Relaxed structures: GeSiO4

In GeSiO4, every Ge atom was replaced by C, Ti or Sn. Each began in the structure of GeSiO4, and the atoms and the lattice relaxed within its symmetry.

TiSiO4 (P21), held on the lattice of GeSiO4, relaxed in PBEsol (VASP):
{"group": "P2_1", "cell": {"a": 4.998, "b": 5.039, "c": 7.036, "beta": 90.22}, "sites": [["O", "2a", 0.0253, 0.6313, 0.9461], ["O", "2a", 0.0796, 0.7604, 0.3145], ["O", "2a", 0.3922, 0.2784, 0.8413], ["O", "2a", 0.4644, 0.327, 0.4135], ["Si", "2a", 0.0764, 0.3253, 0.8843], ["Ti", "2a", 0.4236, 0.6776, 0.367]]}
